Relaxed structures: Cr2CoNiSb2

One point defect at a time was put into Cr2CoNiSb2: Co-on-Cr antisite (next to 1 Co and 3 Ni); Co vacancy. The perfect cell has 24 atoms. Its lattice was held, and the atoms relaxed.

Cr2CoNiSb2 (R3m), spin-polarized, relaxed in PBEsol (VASP):
{"group": "R3m", "cell": {"a": 4.071, "c": 19.989}, "sites": [["Co", "3a", 0, 0, 0.4982], ["Cr", "3a", 0, 0, 0.1272], ["Cr", "3a", 0, 0, 0.6234], ["Ni", "3a", 0, 0, 0.0012], ["Sb", "3a", 0, 0, 0.3747], ["Sb", "3a", 0, 0, 0.8752]]}

A neutral Co-on-Cr antisite (next to 1 Co and 3 Ni) in Cr2CoNiSb2 (R3m), 24-atom cell, spin-polarized, relaxed in PBEsol (VASP):
{"group": "R3m", "cell": {"a": 8.142, "c": 19.989}, "sites": [["Co", "3a", 0, 0, 0.8769], ["Co", "3a", 0, 0, 0.9987], ["Co", "9b", 0.1667, 0.3334, 0.3349], ["Cr", "3a", 0, 0, 0.3723], ["Cr", "9b", 0.0015, 0.5008, 0.8765], ["Cr", "9b", 0.0017, 0.5009, 0.3733], ["Ni", "3a", 0, 0, 0.499], ["Ni", "9b", 0.0062, 0.5031, 0.5], ["Sb", "3a", 0, 0, 0.1241], ["Sb", "3a", 0, 0, 0.6246], ["Sb", "9b", 0.0005, 0.5002, 0.6252], ["Sb", "9b", 0.0012, 0.5006, 0.1249]]}

A neutral Co vacancy in Cr2CoNiSb2 (R3m), 24-atom cell, spin-polarized, relaxed in PBEsol (VASP):
{"group": "R3m", "cell": {"a": 8.142, "c": 19.989}, "sites": [["Co", "9b", 0.0146, 0.5073, 0.9999], ["Cr", "3a", 0, 0, 0.3693], ["Cr", "3a", 0, 0, 0.8786], ["Cr", "9b", 0.0067, 0.5033, 0.878], ["Cr", "9b", 0.1692, 0.3384, 0.7064], ["Ni", "3a", 0, 0, 0.4992], ["Ni", "9b", 0.1681, 0.3363, 0.8332], ["Sb", "3a", 0, 0, 0.1192], ["Sb", "3a", 0, 0, 0.6266], ["Sb", "9b", 0.0003, 0.5002, 0.1248], ["Sb", "9b", 0.0167, 0.5084, 0.6261]]}
